Relaxed structures: CoNi5Al6

Biaxial strain was applied to CoNi5Al6 in the (001) plane. Positive strain is tensile. Indices refer to the conventional cell of the ordered crystal (P2/m). On the cubic axes of the simpler crystal in which Co and Ni aren't told apart, (001) is of the type {210}. The atoms and the rest of the lattice relaxed, so that the only stress is the imposed one.

CoNi5Al6 (P2/m), spin-polarized, relaxed in PBE (VASP):
{"group": "P2/m", "cell": {"a": 6.433, "b": 2.897, "c": 8.152, "beta": 108.16}, "sites": [["Al", "2n", 0.0006, 0.5, 0.248], ["Al", "2n", 0.33, 0.5, 0.0824], ["Al", "2n", 0.3323, 0.5, 0.5829], ["Co", "1a", 0, 0, 0], ["Ni", "1c", 0, 0, 0.5], ["Ni", "2m", 0.3338, 0, 0.8339], ["Ni", "2m", 0.335, 0, 0.3331]]}

CoNi5Al6 (P2/m), -0.8% biaxial strain in the (001) plane, spin-polarized, relaxed in PBE (VASP):
{"group": "P2/m", "cell": {"a": 6.382, "b": 2.874, "c": 8.187, "beta": 107.21}, "sites": [["Al", "2n", 0.0001, 0.5, 0.7521], ["Al", "2n", 0.3297, 0.5, 0.0817], ["Al", "2n", 0.3327, 0.5, 0.5822], ["Co", "1a", 0, 0, 0], ["Ni", "1c", 0, 0, 0.5], ["Ni", "2m", 0.3339, 0, 0.3314], ["Ni", "2m", 0.3344, 0, 0.8333]]}

CoNi5Al6 (P2/m), -1.6% biaxial strain in the (001) plane, spin-polarized, relaxed in PBE (VASP):
{"group": "P2/m", "cell": {"a": 6.331, "b": 2.85, "c": 8.227, "beta": 106.22}, "sites": [["Al", "2n", 0.0008, 0.5, 0.7522], ["Al", "2n", 0.3296, 0.5, 0.0806], ["Al", "2n", 0.333, 0.5, 0.5814], ["Co", "1a", 0, 0, 0], ["Ni", "1c", 0, 0, 0.5], ["Ni", "2m", 0.3327, 0, 0.3295], ["Ni", "2m", 0.3347, 0, 0.8324]]}

CoNi5Al6 (P2/m), -2.4% biaxial strain in the (001) plane, spin-polarized, relaxed in PBE (VASP):
{"group": "P2/m", "cell": {"a": 6.28, "b": 2.827, "c": 8.269, "beta": 105.39}, "sites": [["Al", "2n", 0.0014, 0.5, 0.7523], ["Al", "2n", 0.3295, 0.5, 0.0801], ["Al", "2n", 0.3332, 0.5, 0.581], ["Co", "1a", 0, 0, 0], ["Ni", "1c", 0, 0, 0.5], ["Ni", "2m", 0.3322, 0, 0.3286], ["Ni", "2m", 0.335, 0, 0.832]]}

CoNi5Al6 (P2/m), -2.4% biaxial strain in the (001) plane, other dimensions held, spin-polarized, relaxed in PBE (VASP):
{"group": "P2/m", "cell": {"a": 6.279, "b": 2.827, "c": 8.133, "beta": 107.75}, "sites": [["Al", "2n", 0, 0.5, 0.2481], ["Al", "2n", 0.3302, 0.5, 0.082], ["Al", "2n", 0.3326, 0.5, 0.5824], ["Co", "1a", 0, 0, 0], ["Ni", "1c", 0, 0, 0.5], ["Ni", "2m", 0.334, 0, 0.3319], ["Ni", "2m", 0.3342, 0, 0.8336]]}
